Relaxed structures from a DFT study of interstitial H in GeSi (F-43m); ordered model

They can include metastable forms, forms that only their symmetry keeps from distorting, and reference structures, such as a clean host or a free molecule. Many lattices were held, and may come from another functional.

A supercell with the defect (32 Ge, 1 H and 32 Si atoms, charge +1), relaxed in r2SCAN:
65
Lattice="0 11.1066 0 -11.1066 0 0 0 0 11.1066" pbc="T T T"
Ge -2.813 2.807 0.021
Ge -5.547 5.541 0.008
Ge -0.003 5.545 0.004
Ge -8.276 8.27 0.025
Ge -5.551 11.104 0.003
Ge -0.265 0.259 0.266
Si -4.181 1.391 1.397
Si -6.944 4.161 1.391
Si -1.397 4.175 1.398
Si -9.728 6.929 1.391
Si -4.168 6.938 1.391
Si -6.935 9.722 1.39
Si -9.689 1.449 1.456
Si -1.455 9.684 1.456
Ge -2.813 0.014 2.814
Ge -5.563 2.778 2.785
Ge -0.02 2.807 2.814
Ge -8.331 5.55 2.778
Ge -2.784 5.557 2.785
Ge -11.097 8.324 2.789
Ge -5.555 8.326 2.778
Ge -8.33 11.091 2.789
Si -6.944 1.384 4.168
Si -1.397 1.391 4.182
Si -9.713 4.172 4.178
Si -4.169 4.162 4.169
Si -6.938 6.933 4.161
Si -1.39 6.938 4.168
Si -9.719 9.713 4.175
Si -4.178 9.708 4.179
Ge -5.548 0.001 5.549
Ge -0.007 5.541 5.548
Ge -8.325 8.319 5.545
Ge -8.331 2.772 5.556
Ge -2.784 2.778 5.563
Ge -5.554 5.549 5.555
Ge -2.777 8.326 5.556
Ge -0.002 11.104 5.552
Si -9.727 1.384 6.936
Si -4.168 1.384 6.945
Si -6.938 4.155 6.939
Si -1.391 4.161 6.944
Si -9.706 6.908 6.915
Si -4.16 6.933 6.939
Si -6.914 9.7 6.915
Si -1.389 9.722 6.936
Ge -8.276 0.018 8.276
Ge -11.097 2.783 8.33
Ge -5.555 2.772 8.332
Ge -8.325 5.539 8.326
Ge -2.777 5.55 8.332
Ge -5.544 8.319 8.326
Ge -0.025 8.27 8.277
Ge -2.788 11.091 8.33
Si -9.503 9.497 9.504
Si -6.935 1.384 9.728
Si -1.455 1.45 9.69
Si -9.719 4.168 9.72
Si -4.177 4.172 9.714
Si -6.914 6.908 9.707
Si -1.39 6.929 9.728
Si -4.173 9.713 9.72
H -10.404 10.396 10.405
Ge -8.329 2.782 11.097
Ge -2.788 8.323 11.098

A supercell with the defect (108 Ge, 1 H and 108 Si atoms, charge +1), relaxed in r2SCAN:
217
Lattice="0 16.6599 0 -16.6599 0 0 0 0 16.6599" pbc="T T T"
Ge -5.561 0.002 0.002
Ge -8.33 2.779 -0.001
Ge -2.818 2.819 0.019
Ge -11.104 5.555 -0.001
Ge -5.565 5.565 0.004
Ge -0.002 5.562 0.002
Ge -13.88 8.328 0
Ge -8.327 8.328 0.001
Ge -2.778 8.33 -0.001
Ge -11.085 11.086 0.003
Ge -5.554 11.105 -0.001
Ge -13.822 13.822 0.021
Ge -8.328 13.881 0
Ge -0.266 0.266 0.266
Si -9.714 1.39 1.391
Si -4.185 1.394 1.395
Si -12.491 4.167 1.391
Si -6.948 4.169 1.39
Si -1.395 4.184 1.395
Si -15.271 6.944 1.391
Si -9.719 6.942 1.389
Si -4.17 6.947 1.39
Si -12.494 9.715 1.388
Si -6.943 9.718 1.389
Si -1.391 9.714 1.391
Si -15.279 12.482 1.388
Si -9.716 12.493 1.388
Si -4.167 12.49 1.391
Si -12.483 15.278 1.388
Si -6.945 15.27 1.391
Si -15.241 1.457 1.458
Si -1.458 15.24 1.458
Ge -8.33 0 2.778
Ge -2.818 0.02 2.818
Ge -11.104 2.777 2.776
Ge -5.564 2.785 2.784
Ge -0.019 2.819 2.818
Ge -13.882 5.556 2.776
Ge -8.333 5.556 2.778
Ge -2.784 5.565 2.784
Ge -11.106 8.33 2.777
Ge -5.555 8.333 2.778
Ge 0.001 8.33 2.778
Ge -13.881 11.105 2.779
Ge -8.329 11.106 2.777
Ge -2.776 11.105 2.776
Ge -16.648 13.881 2.789
Ge -11.104 13.881 2.779
Ge -5.556 13.882 2.776
Ge -13.88 16.649 2.789
Si -12.491 1.39 4.167
Si -6.948 1.389 4.17
Si -1.395 1.394 4.185
Si -15.266 4.188 4.188
Si -9.719 4.166 4.167
Si -4.169 4.168 4.169
Si -12.493 6.941 4.165
Si -6.943 6.942 4.166
Si -1.39 6.947 4.17
Si -15.272 9.717 4.166
Si -9.718 9.717 4.165
Si -4.167 9.719 4.167
Si -12.495 12.494 4.166
Si -6.942 12.492 4.165
Si -1.391 12.49 4.167
Si -15.273 15.272 4.179
Si -9.717 15.271 4.166
Si -4.188 15.265 4.188
Ge -11.104 -0.001 5.554
Ge -5.565 0.005 5.565
Ge -0.002 0.002 5.561
Ge -13.882 2.777 5.556
Ge -8.333 2.779 5.556
Ge -2.784 2.785 5.564
Ge -11.106 5.554 5.554
Ge -5.555 5.556 5.555
Ge -0.004 5.565 5.565
Ge -13.882 8.329 5.552
Ge -8.33 8.33 5.553
Ge -2.778 8.333 5.556
Ge -11.104 11.105 5.551
Ge -5.554 11.107 5.554
Ge 0.001 11.105 5.554
Ge -13.88 13.88 5.557
Ge -8.328 13.882 5.552
Ge -2.776 13.882 5.556
Si -15.271 1.39 6.945
Si -9.719 1.389 6.943
Si -4.17 1.389 6.948
Si -12.493 4.165 6.942
Si -6.943 4.165 6.943
Si -1.39 4.169 6.948
Si -15.27 6.945 6.945
Si -9.718 6.941 6.941
Si -4.166 6.942 6.943
Si -12.492 9.715 6.938
Si -6.941 9.717 6.941
Si -1.389 9.718 6.943
Si -15.271 12.492 6.942
Si -9.716 12.492 6.938
Si -4.165 12.492 6.942
Si -12.493 15.271 6.942
Si -6.945 15.269 6.945
Si -1.391 15.27 6.945
Ge -13.88 0 8.328
Ge -8.327 0.001 8.327
Ge -2.778 0 8.33
Ge -11.106 2.778 8.329
Ge -5.555 2.779 8.333
Ge 0.001 2.779 8.33
Ge -13.882 5.553 8.328
Ge -8.33 5.554 8.33
Ge -2.778 5.556 8.333
Ge -11.105 8.329 8.328
Ge -5.553 8.33 8.33
Ge -0.001 8.328 8.327
Ge -13.88 11.102 8.324
Ge -8.328 11.105 8.328
Ge -2.777 11.106 8.329
Ge -11.101 13.881 8.324
Ge -5.552 13.882 8.328
Ge 0 13.881 8.328
Si -12.494 1.388 9.716
Si -6.943 1.389 9.719
Si -1.391 1.39 9.714
Si -15.272 4.166 9.717
Si -9.718 4.164 9.718
Si -4.167 4.166 9.719
Si -12.492 6.938 9.716
Si -6.941 6.941 9.718
Si -1.389 6.942 9.719
Si -15.267 9.707 9.707
Si -9.716 9.715 9.716
Si -4.165 9.717 9.718
Si -12.488 12.487 9.708
Si -6.938 12.492 9.716
Si -1.388 12.493 9.716
Si -15.268 15.268 9.711
Si -9.707 15.266 9.707
Si -4.166 15.271 9.717
Ge -16.658 -0.001 11.093
Ge -11.085 0.003 11.085
Ge -5.554 -0.001 11.104
Ge -13.881 2.78 11.104
Ge -8.329 2.778 11.106
Ge -2.776 2.777 11.104
Ge -11.104 5.552 11.104
Ge -5.554 5.554 11.106
Ge 0.001 5.555 11.104
Ge -13.88 8.325 11.101
Ge -8.328 8.329 11.105
Ge -2.777 8.33 11.106
Ge -11.102 11.103 11.102
Ge -5.551 11.105 11.104
Ge -0.003 11.086 11.085
Ge -13.876 13.877 11.09
Ge -8.324 13.881 11.101
Ge -2.779 13.881 11.104
Si -15.279 1.387 12.483
Si -9.716 1.388 12.494
Si -4.167 1.39 12.491
Si -12.495 4.165 12.495
Si -6.942 4.165 12.493
Si -1.391 4.167 12.491
Si -15.271 6.941 12.493
Si -9.716 6.938 12.492
Si -4.165 6.941 12.493
Si -12.488 9.708 12.488
Si -6.938 9.715 12.492
Si -1.388 9.715 12.494
Si -15.256 12.457 12.457
Si -9.708 12.487 12.488
Si -4.166 12.494 12.495
Si -12.457 15.256 12.457
Si -6.942 15.271 12.493
Si -1.388 15.278 12.483
Ge -13.822 0.022 13.822
Ge -0.021 13.822 13.822
Ge -8.328 0 13.88
Ge -16.648 2.789 13.88
Ge -11.104 2.78 13.881
Ge -5.556 2.777 13.882
Ge -13.88 5.558 13.88
Ge -8.328 5.553 13.882
Ge -2.776 5.556 13.882
Ge -11.101 8.325 13.88
Ge -5.552 8.329 13.882
Ge 0 8.328 13.88
Ge -13.876 11.091 13.876
Ge -8.324 11.102 13.88
Ge -2.779 11.105 13.881
Ge -11.09 13.877 13.876
Ge -5.557 13.88 13.88
Ge -2.789 16.649 13.88
Si -15.051 15.051 15.051
Si -1.458 1.457 15.241
Si -12.483 1.387 15.279
Si -6.945 1.39 15.271
Si -15.273 4.178 15.273
Si -9.717 4.166 15.272
Si -4.188 4.188 15.266
Si -12.493 6.941 15.271
Si -6.945 6.945 15.27
Si -1.391 6.944 15.271
Si -15.268 9.711 15.268
Si -9.707 9.707 15.267
Si -4.166 9.717 15.272
Si -12.457 12.457 15.256
Si -6.942 12.492 15.271
Si -1.388 12.482 15.279
Si -9.711 15.268 15.268
Si -4.179 15.272 15.273
H -15.953 15.953 15.953
Ge -13.88 2.789 16.648
Ge -2.789 13.881 16.648
Ge -11.093 -0.001 16.658
Ge -16.658 11.094 16.658

A supercell with the defect (32 Ge, 1 H and 32 Si atoms, charge +1), relaxed in HSE06 with r2SCAN's correction to the forces for the k-mesh:
65
Lattice="0 11.0927 0 -11.0927 0 0 0 0 11.0927" pbc="T T T"
Ge -2.801 2.806 0.014
Ge -5.532 5.538 0.003
Ge -8.255 8.259 0.018
Ge -0.26 0.267 0.26
Si -4.173 1.394 1.393
Si -9.667 1.45 1.447
Si -6.932 4.164 1.388
Si -1.39 4.172 1.39
Si -9.712 6.926 1.384
Si -4.157 6.934 1.384
Si -6.921 9.711 1.383
Si -1.458 9.682 1.458
Ge -2.813 0.02 2.813
Ge -5.552 2.781 2.777
Ge -0.014 2.805 2.801
Ge -8.317 5.55 2.77
Ge -2.775 5.554 2.775
Ge -11.079 8.322 2.778
Ge -5.542 8.32 2.768
Ge -8.312 11.08 2.779
Si -6.932 1.385 4.16
Si -1.393 1.394 4.172
Si -9.697 4.167 4.166
Si -4.16 4.162 4.159
Si -6.926 6.93 4.153
Si -1.384 6.934 4.156
Si -9.704 9.706 4.165
Si -4.175 9.699 4.175
Ge -11.091 0.003 5.538
Ge -5.543 0.003 5.543
Ge -8.316 2.773 5.543
Ge -5.542 5.548 5.541
Ge -0.003 5.537 5.532
Ge -8.311 8.316 5.534
Ge -2.769 8.32 5.542
Ge -2.777 2.781 5.551
Si -9.714 1.389 6.923
Si -4.16 1.385 6.931
Si -6.925 4.153 6.925
Si -1.388 4.163 6.931
Si -9.69 6.9 6.898
Si -4.153 6.93 6.926
Si -6.913 9.695 6.913
Si -1.383 9.711 6.921
Ge -8.272 0.03 8.272
Ge -11.079 2.789 8.312
Ge -5.543 2.773 8.315
Ge -8.308 5.537 8.308
Ge -2.771 5.55 8.317
Ge -5.534 8.316 8.311
Ge -0.018 8.259 8.255
Ge -2.78 11.08 8.312
Si -9.495 9.486 9.495
Si -6.923 1.389 9.714
Si -1.448 1.45 9.667
Si -9.703 4.168 9.703
Si -4.167 4.167 9.697
Si -6.898 6.9 9.69
Si -1.384 6.926 9.712
Si -4.165 9.706 9.704
H -10.449 10.273 10.447
Ge -5.538 0.003 11.09
Ge -8.312 2.789 11.079
Ge -11.09 5.544 11.09
Ge -2.778 8.322 11.079

A supercell with the defect (32 Ge, 1 H and 32 Si atoms, charge +1), relaxed in PBEsol with r2SCAN's correction to the forces for the k-mesh:
65
Lattice="0 11.1205 0 -11.1205 0 0 0 0 11.1205" pbc="T T T"
Ge -2.814 2.816 0.017
Ge -5.551 5.551 0.004
Ge 0 5.554 0
Ge -8.281 8.281 0.024
Ge -0.273 0.272 0.273
Si -4.184 1.395 1.395
Si -6.951 4.169 1.39
Si -1.397 4.182 1.397
Si -9.739 6.939 1.39
Si -4.171 6.949 1.39
Si -6.941 9.737 1.389
Si -9.696 1.457 1.456
Si -1.458 9.693 1.458
Ge -2.814 0.019 2.814
Ge -5.566 2.785 2.784
Ge -0.017 2.816 2.814
Ge -8.338 5.561 2.777
Ge -2.785 5.567 2.785
Ge -11.107 8.337 2.79
Ge -5.559 8.34 2.777
Ge -8.336 11.108 2.788
Si -6.951 1.388 4.17
Si -1.396 1.395 4.183
Si -9.722 4.18 4.181
Si -4.171 4.169 4.171
Si -6.945 6.944 4.163
Si -1.39 6.949 4.171
Si -9.728 9.728 4.177
Si -4.182 9.721 4.181
Ge -8.332 8.332 5.549
Ge -11.119 0.001 5.554
Ge -5.552 0.005 5.551
Ge -8.337 2.779 5.558
Ge -2.784 2.785 5.566
Ge -5.557 5.559 5.557
Ge -0.004 5.551 5.551
Ge -2.777 8.34 5.559
Si -9.737 1.39 6.939
Si -6.944 4.163 6.944
Si -9.717 6.919 6.92
Si -4.163 6.944 6.944
Si -6.921 9.713 6.921
Si -1.389 9.737 6.941
Si -4.171 1.388 6.95
Si -1.39 4.169 6.95
Ge -8.28 0.027 8.28
Ge -11.105 2.791 8.336
Ge -5.558 2.779 8.337
Ge -8.331 5.551 8.331
Ge -2.777 5.561 8.338
Ge -5.548 8.332 8.332
Ge -0.024 8.281 8.28
Ge -2.788 11.108 8.336
Si -9.504 9.504 9.504
Si -6.939 1.389 9.737
Si -1.457 1.457 9.696
Si -9.728 4.178 9.728
Si -4.181 4.18 9.722
Si -6.92 6.919 9.716
Si -1.39 6.939 9.739
Si -4.177 9.728 9.729
H -10.415 10.41 10.415
Ge -5.554 0.001 11.119
Ge -8.336 2.791 11.105
Ge -2.79 8.336 11.107
